Monoclinic MnPtS4 from first principles

MnPtS4 was built from CrPtS4 (P2/m; itself made from CrTe2 by substitution) by replacing Cr by Ti, then replacing Ti by Mn.

VASP relaxed the cell in rev-vdW-DF2, with PBE PAW potentials (S, Mn_pv, Pt), a 500 eV cutoff, Gaussian smearing of 0.1 eV.

Computing times, on virtual CPUs of a shared server
Method | k-points | One run
rev-vdW-DF2 (VASP) | 6×10×6 | 2.7 min on 6 CPUs
One run is the wall time to compute the 6-atom cell from scratch, at fixed geometry with those k-points, plus any analysis of its bands, orbitals and charges, which differs between methods.

The formation energy's elemental references include antiferromagnetic fcc Mn and the S8 molecule. The spins were started parallel, and another order may lie lower.

Formation energy (eV/atom): rev-vdW-DF2 gives −0.548
Spin moment per atom (μB): rev-vdW-DF2 gives 0.47
Volume per atom (Å³): rev-vdW-DF2 gives 17.79

It has no band gap in rev-vdW-DF2. Local-orbital LDA in the program SIESTA disagrees on the volume per atom, giving 16.07 Å³.

The crystal is monoclinic, P2/m (No. 10), with a = 5.118 Å, b = 3.469 Å, c = 6.011 Å, β = 90.0°. Its sites are S 2n (0.252, 1/2, 0.175), 2m (0.253, 0, 0.660); Mn 1h (1/2, 1/2, 1/2); Pt 1d (1/2, 0, 0). Mn has 6 S at 2.33 to 2.35 Å; Pt has 6 S at 2.39 to 2.40 Å.